Relaxed structures: CsCaHF2

In CsCaHF2, one Ca atom in 6 was replaced by Na or Bi. All runs used one cell of 30 atoms, in which the atoms and the lattice relaxed.

CsCaHF2 (P4/mmm), relaxed in r2SCAN+rVV10:
{"group": "P4/mmm", "cell": {"a": 4.5, "c": 4.517}, "sites": [["Ca", "1d", 0.5, 0.5, 0.5], ["Cs", "1a", 0, 0, 0], ["F", "2e", 0, 0.5, 0.5], ["H", "1c", 0.5, 0.5, 0]]}

CsCaHF2 (P4/mmm), relaxed in r2SCAN0:
{"group": "P4/mmm", "cell": {"a": 4.508, "c": 4.556}, "sites": [["Ca", "1d", 0.5, 0.5, 0.5], ["Cs", "1a", 0, 0, 0], ["F", "2e", 0, 0.5, 0.5], ["H", "1c", 0.5, 0.5, 0]]}

Na substituting for Ca in CsCaHF2 (P4/mmm), 1 in 6, spin-polarized, relaxed in r2SCAN:
{"group": "C2/m", "cell": {"a": 12.844, "b": 9.025, "c": 10.168, "beta": 108.92}, "sites": [["Ca", "2c", 0, 0, 0.5], ["Ca", "4i", 0.1652, 0, 0.1663], ["Ca", "4i", 0.169, 0.5, 0.1611], ["Cs", "4f", 0.25, 0.25, 0.5], ["Cs", "8j", 0.0813, 0.2557, 0.8219], ["F", "2a", 0, 0, 0], ["F", "2b", 0, 0.5, 0], ["F", "4h", 0, 0.245, 0.5], ["F", "4i", 0.1673, 0, 0.6691], ["F", "4i", 0.1709, 0.5, 0.6733], ["F", "8j", 0.1654, 0.2513, 0.1636], ["H", "4i", 0.0825, 0, 0.332], ["H", "4i", 0.0903, 0.5, 0.3298], ["H", "4i", 0.2474, 0, 0.9989], ["Na", "2d", 0, 0.5, 0.5]]}

Na substituting for Ca in CsCaHF2 (P4/mmm), 1 in 6, spin-polarized, relaxed in PBEsol:
{"group": "C2/m", "cell": {"a": 12.76, "b": 8.958, "c": 10.107, "beta": 108.98}, "sites": [["Ca", "2c", 0, 0, 0.5], ["Ca", "4i", 0.1651, 0, 0.1655], ["Ca", "4i", 0.1685, 0.5, 0.1621], ["Cs", "4f", 0.25, 0.25, 0.5], ["Cs", "8j", 0.0812, 0.2565, 0.821], ["F", "2a", 0, 0, 0], ["F", "2b", 0, 0.5, 0], ["F", "4h", 0, 0.2443, 0.5], ["F", "4i", 0.1669, 0, 0.6696], ["F", "4i", 0.1713, 0.5, 0.6748], ["F", "8j", 0.1655, 0.2511, 0.1636], ["H", "4i", 0.0829, 0, 0.3324], ["H", "4i", 0.0902, 0.5, 0.33], ["H", "4i", 0.2477, 0, 0.9989], ["Na", "2d", 0, 0.5, 0.5]]}

Na substituting for Ca in CsCaHF2 (P4/mmm), 1 in 6, spin-polarized, relaxed in r2SCAN+rVV10:
{"group": "C2/m", "cell": {"a": 12.739, "b": 8.974, "c": 10.071, "beta": 108.68}, "sites": [["Ca", "2c", 0, 0, 0.5], ["Ca", "4i", 0.1654, 0, 0.1666], ["Ca", "4i", 0.1689, 0.5, 0.1616], ["Cs", "4f", 0.25, 0.25, 0.5], ["Cs", "8j", 0.0813, 0.2555, 0.8224], ["F", "2a", 0, 0, 0], ["F", "2b", 0, 0.5, 0], ["F", "4h", 0, 0.2458, 0.5], ["F", "4i", 0.1674, 0, 0.6689], ["F", "4i", 0.1702, 0.5, 0.6723], ["F", "8j", 0.1653, 0.2512, 0.1636], ["H", "4i", 0.0824, 0, 0.3321], ["H", "4i", 0.0897, 0.5, 0.3309], ["H", "4i", 0.2474, 0, 0.9989], ["Na", "2d", 0, 0.5, 0.5]]}

Na substituting for Ca in CsCaHF2 (P4/mmm), 1 in 6, spin-polarized, relaxed in r2SCAN0:
{"group": "C2/m", "cell": {"a": 12.826, "b": 8.979, "c": 10.188, "beta": 109.3}, "sites": [["Ca", "2c", 0, 0, 0.5], ["Ca", "4i", 0.1651, 0, 0.1681], ["Ca", "4i", 0.1711, 0.5, 0.1564], ["Cs", "4f", 0.25, 0.25, 0.5], ["Cs", "8j", 0.0813, 0.2535, 0.8219], ["F", "2a", 0, 0, 0], ["F", "2b", 0, 0.5, 0], ["F", "4h", 0, 0.247, 0.5], ["F", "4i", 0.1684, 0, 0.6692], ["F", "4i", 0.1686, 0.5, 0.6727], ["F", "8j", 0.1645, 0.2526, 0.1661], ["H", "4i", 0.0822, 0, 0.3324], ["H", "4i", 0.0948, 0.5, 0.3362], ["H", "4i", 0.246, 0, 0.9998], ["Na", "2d", 0, 0.5, 0.5]]}

Bi substituting for Ca in CsCaHF2 (P4/mmm), 1 in 6, spin-polarized, relaxed in r2SCAN:
{"group": "C2/m", "cell": {"a": 13.109, "b": 9.063, "c": 10.176, "beta": 105.75}, "sites": [["Bi", "2d", 0, 0.5, 0.5], ["Ca", "2c", 0, 0, 0.5], ["Ca", "4i", 0.1539, 0, 0.1585], ["Ca", "4i", 0.1654, 0.5, 0.1645], ["Cs", "4f", 0.25, 0.25, 0.5], ["Cs", "8j", 0.0905, 0.2547, 0.8343], ["F", "2a", 0, 0, 0], ["F", "2b", 0, 0.5, 0], ["F", "4h", 0, 0.2444, 0.5], ["F", "4i", 0.1708, 0, 0.6627], ["F", "4i", 0.1964, 0.5, 0.6909], ["F", "8j", 0.1573, 0.2534, 0.1616], ["H", "4i", 0.0721, 0, 0.3268], ["H", "4i", 0.0814, 0.5, 0.339], ["H", "4i", 0.2438, 0, 0.9922]]}

Bi substituting for Ca in CsCaHF2 (P4/mmm), 1 in 6, spin-polarized, relaxed in PBEsol:
{"group": "C2/m", "cell": {"a": 12.889, "b": 9.012, "c": 10.194, "beta": 106.12}, "sites": [["Bi", "2d", 0, 0.5, 0.5], ["Ca", "2c", 0, 0, 0.5], ["Ca", "4i", 0.1561, 0, 0.1584], ["Ca", "4i", 0.1654, 0.5, 0.165], ["Cs", "4f", 0.25, 0.25, 0.5], ["Cs", "8j", 0.0894, 0.2539, 0.8362], ["F", "2a", 0, 0, 0], ["F", "2b", 0, 0.5, 0], ["F", "4h", 0, 0.2439, 0.5], ["F", "4i", 0.1711, 0, 0.6613], ["F", "4i", 0.1862, 0.5, 0.7023], ["F", "8j", 0.1584, 0.253, 0.1634], ["H", "4i", 0.0743, 0.5, 0.332], ["H", "4i", 0.0775, 0, 0.3305], ["H", "4i", 0.2422, 0, 0.9894]]}

Bi substituting for Ca in CsCaHF2 (P4/mmm), 1 in 6, spin-polarized, relaxed in r2SCAN+rVV10:
{"group": "C2/m", "cell": {"a": 13.019, "b": 9.021, "c": 10.078, "beta": 105.74}, "sites": [["Bi", "2d", 0, 0.5, 0.5], ["Ca", "2c", 0, 0, 0.5], ["Ca", "4i", 0.1542, 0, 0.1587], ["Ca", "4i", 0.1658, 0.5, 0.1647], ["Cs", "4f", 0.25, 0.25, 0.5], ["Cs", "8j", 0.09, 0.2546, 0.8339], ["F", "2a", 0, 0, 0], ["F", "2b", 0, 0.5, 0], ["F", "4h", 0, 0.2442, 0.5], ["F", "4i", 0.1702, 0, 0.6633], ["F", "4i", 0.1962, 0.5, 0.688], ["F", "8j", 0.1577, 0.2531, 0.1619], ["H", "4i", 0.0722, 0, 0.3266], ["H", "4i", 0.0831, 0.5, 0.3397], ["H", "4i", 0.2441, 0, 0.9931]]}

Bi substituting for Ca in CsCaHF2 (P4/mmm), 1 in 6, spin-polarized, relaxed in HSE06:
{"group": "C2/m", "cell": {"a": 13.206, "b": 9.091, "c": 10.277, "beta": 105.98}, "sites": [["Bi", "2d", 0, 0.5, 0.5], ["Ca", "2c", 0, 0, 0.5], ["Ca", "4i", 0.1537, 0, 0.1586], ["Ca", "4i", 0.165, 0.5, 0.1644], ["Cs", "4f", 0.25, 0.25, 0.5], ["Cs", "8j", 0.0911, 0.2546, 0.8348], ["F", "2a", 0, 0, 0], ["F", "2b", 0, 0.5, 0], ["F", "4h", 0, 0.2451, 0.5], ["F", "4i", 0.1714, 0, 0.6622], ["F", "4i", 0.1965, 0.5, 0.6925], ["F", "8j", 0.1569, 0.2537, 0.1614], ["H", "4i", 0.0716, 0, 0.3268], ["H", "4i", 0.0799, 0.5, 0.3392], ["H", "4i", 0.2437, 0, 0.9915]]}

Bi substituting for Ca in CsCaHF2 (P4/mmm), 1 in 6, spin-polarized, relaxed in r2SCAN0:
{"group": "C2/m", "cell": {"a": 13.09, "b": 9.026, "c": 10.16, "beta": 105.83}, "sites": [["Bi", "2d", 0, 0.5, 0.5], ["Ca", "2c", 0, 0, 0.5], ["Ca", "4i", 0.1536, 0, 0.1584], ["Ca", "4i", 0.1653, 0.5, 0.1646], ["Cs", "4f", 0.25, 0.25, 0.5], ["Cs", "8j", 0.0907, 0.2549, 0.8343], ["F", "2a", 0, 0, 0], ["F", "2b", 0, 0.5, 0], ["F", "4h", 0, 0.2448, 0.5], ["F", "4i", 0.171, 0, 0.6626], ["F", "4i", 0.1969, 0.5, 0.6906], ["F", "8j", 0.1571, 0.2534, 0.1613], ["H", "4i", 0.0717, 0, 0.3265], ["H", "4i", 0.0811, 0.5, 0.3393], ["H", "4i", 0.2438, 0, 0.9922]]}
